Relaxed structures: KH2PO3S

Biaxial strain was applied to KH2PO3S in the (001) plane. Positive strain is tensile. The atoms and the rest of the lattice relaxed, so that the only stress is the imposed one.

KH2PO3S (Cm), relaxed in LAK (VASP):
{"group": "Cm", "cell": {"a": 6.506, "b": 6.305, "c": 5.816, "beta": 109.45}, "sites": [["H", "4b", 0.0168, 0.1905, 0.1943], ["K", "2a", 0.3451, 0.5, 0.6046], ["O", "2a", 0.105, 0, 0.0934], ["O", "4b", 0.4568, 0.195, 0.2764], ["P", "2a", 0.3441, 0, 0.1094], ["S", "2a", 0.3929, 0, 0.7933]]}

KH2PO3S (Cm), relaxed in vdW-DF (SIESTA):
{"group": "Cm", "cell": {"a": 6.627, "b": 6.436, "c": 5.993, "beta": 109.92}, "sites": [["H", "4b", 0.0179, 0.1926, 0.1917], ["K", "2a", 0.3438, 0.5, 0.6105], ["O", "2a", 0.1043, 0, 0.095], ["O", "4b", 0.4591, 0.1953, 0.2769], ["P", "2a", 0.3439, 0, 0.1074], ["S", "2a", 0.3882, 0, 0.7919]]}

KH2PO3S (Cm), +1% biaxial strain in the (001) plane, relaxed in PBEsol (VASP):
{"group": "Cm", "cell": {"a": 6.555, "b": 6.317, "c": 5.883, "beta": 109.51}, "sites": [["H", "4b", 0.0228, 0.1841, 0.19], ["K", "2a", 0.3396, 0.5, 0.6119], ["O", "2a", 0.1069, 0, 0.1047], ["O", "4b", 0.4588, 0.1964, 0.2721], ["P", "2a", 0.346, 0, 0.1114], ["S", "2a", 0.3784, 0, 0.7896]]}

KH2PO3S (Cm), +1% biaxial strain in the (001) plane, relaxed in LAK (VASP):
{"group": "Cm", "cell": {"a": 6.569, "b": 6.37, "c": 5.789, "beta": 109.65}, "sites": [["H", "4b", 0.0174, 0.194, 0.1945], ["K", "2a", 0.3447, 0.5, 0.6051], ["O", "2a", 0.1078, 0, 0.0967], ["O", "4b", 0.4574, 0.1933, 0.2761], ["P", "2a", 0.3434, 0, 0.109], ["S", "2a", 0.3886, 0, 0.7899]]}

KH2PO3S (Cm), +1% biaxial strain in the (001) plane, relaxed in vdW-DF (SIESTA):
{"group": "Cm", "cell": {"a": 6.693, "b": 6.5, "c": 5.972, "beta": 110.13}, "sites": [["H", "4b", 0.0182, 0.1962, 0.1918], ["K", "2a", 0.3439, 0.5, 0.6108], ["O", "2a", 0.1069, 0, 0.0978], ["O", "4b", 0.4595, 0.1938, 0.2768], ["P", "2a", 0.3432, 0, 0.1069], ["S", "2a", 0.3847, 0, 0.7891]]}

KH2PO3S (Cm), +2% biaxial strain in the (001) plane, relaxed in PBEsol (VASP):
{"group": "Cm", "cell": {"a": 6.62, "b": 6.38, "c": 5.866, "beta": 109.75}, "sites": [["H", "4b", 0.0236, 0.1874, 0.1905], ["K", "2a", 0.339, 0.5, 0.6129], ["O", "2a", 0.1101, 0, 0.1088], ["O", "4b", 0.4597, 0.1947, 0.2713], ["P", "2a", 0.3453, 0, 0.1108], ["S", "2a", 0.3731, 0, 0.7861]]}

KH2PO3S (Cm), +2% biaxial strain in the (001) plane, relaxed in LAK (VASP):
{"group": "Cm", "cell": {"a": 6.635, "b": 6.433, "c": 5.766, "beta": 109.94}, "sites": [["H", "4b", 0.0181, 0.1972, 0.1948], ["K", "2a", 0.3445, 0.5, 0.6054], ["O", "2a", 0.1106, 0, 0.1002], ["O", "4b", 0.4583, 0.1918, 0.2759], ["P", "2a", 0.3428, 0, 0.1087], ["S", "2a", 0.3835, 0, 0.7863]]}

KH2PO3S (Cm), +2% biaxial strain in the (001) plane, relaxed in vdW-DF (SIESTA):
{"group": "Cm", "cell": {"a": 6.759, "b": 6.564, "c": 5.951, "beta": 110.39}, "sites": [["H", "4b", 0.0186, 0.1997, 0.1919], ["K", "2a", 0.3439, 0.5, 0.6112], ["O", "2a", 0.1097, 0, 0.1009], ["O", "4b", 0.4601, 0.1923, 0.2767], ["P", "2a", 0.3425, 0, 0.1065], ["S", "2a", 0.3807, 0, 0.7863]]}

KH2PO3S (Cm), +3% biaxial strain in the (001) plane, relaxed in PBEsol (VASP) (doubtful):
{"group": "Cm", "cell": {"a": 6.684, "b": 6.442, "c": 5.851, "beta": 110.05}, "sites": [["H", "4b", 0.0241, 0.1908, 0.1908], ["K", "2a", 0.3387, 0.5, 0.614], ["O", "2a", 0.1131, 0, 0.1123], ["O", "4b", 0.4607, 0.1931, 0.2706], ["P", "2a", 0.3445, 0, 0.1102], ["S", "2a", 0.3681, 0, 0.7828]]}

KH2PO3S (Cm), +3% biaxial strain in the (001) plane, relaxed in LAK (VASP):
{"group": "Cm", "cell": {"a": 6.699, "b": 6.496, "c": 5.75, "beta": 110.28}, "sites": [["H", "4b", 0.0187, 0.2005, 0.1949], ["K", "2a", 0.3445, 0.5, 0.6058], ["O", "2a", 0.1132, 0, 0.1032], ["O", "4b", 0.459, 0.1903, 0.2757], ["P", "2a", 0.3422, 0, 0.1084], ["S", "2a", 0.3789, 0, 0.7834]]}

KH2PO3S (Cm), +3% biaxial strain in the (001) plane, relaxed in vdW-DF (SIESTA):
{"group": "Cm", "cell": {"a": 6.826, "b": 6.629, "c": 5.933, "beta": 110.67}, "sites": [["H", "4b", 0.0188, 0.2032, 0.1919], ["K", "2a", 0.3443, 0.5, 0.6113], ["O", "2a", 0.1124, 0, 0.1036], ["O", "4b", 0.4606, 0.1908, 0.2768], ["P", "2a", 0.3417, 0, 0.1061], ["S", "2a", 0.377, 0, 0.7837]]}

KH2PO3S (Cm), +3% biaxial strain in the (001) plane, other dimensions held, relaxed in PBEsol (VASP):
{"group": "Cm", "cell": {"a": 6.684, "b": 6.442, "c": 5.927, "beta": 109.88}, "sites": [["H", "4b", 0.0242, 0.1908, 0.1898], ["K", "2a", 0.3375, 0.5, 0.616], ["O", "2a", 0.1135, 0, 0.1124], ["O", "4b", 0.4609, 0.1929, 0.2686], ["P", "2a", 0.3449, 0, 0.1103], ["S", "2a", 0.3681, 0, 0.7865]]}

KH2PO3S (Cm), +3% biaxial strain in the (001) plane, other dimensions held, relaxed in LAK (VASP):
{"group": "Cm", "cell": {"a": 6.7, "b": 6.496, "c": 5.836, "beta": 110.0}, "sites": [["H", "4b", 0.0185, 0.2003, 0.1938], ["K", "2a", 0.3437, 0.5, 0.6083], ["O", "2a", 0.1135, 0, 0.1033], ["O", "4b", 0.459, 0.19, 0.2733], ["P", "2a", 0.3425, 0, 0.1085], ["S", "2a", 0.3793, 0, 0.7876]]}

KH2PO3S (Cm), +3% biaxial strain in the (001) plane, other dimensions held, relaxed in vdW-DF (SIESTA):
{"group": "Cm", "cell": {"a": 6.826, "b": 6.629, "c": 6.016, "beta": 110.44}, "sites": [["H", "4b", 0.0186, 0.2031, 0.1909], ["K", "2a", 0.3439, 0.5, 0.6131], ["O", "2a", 0.1126, 0, 0.1037], ["O", "4b", 0.4606, 0.1905, 0.2746], ["P", "2a", 0.342, 0, 0.1064], ["S", "2a", 0.3772, 0, 0.7877]]}
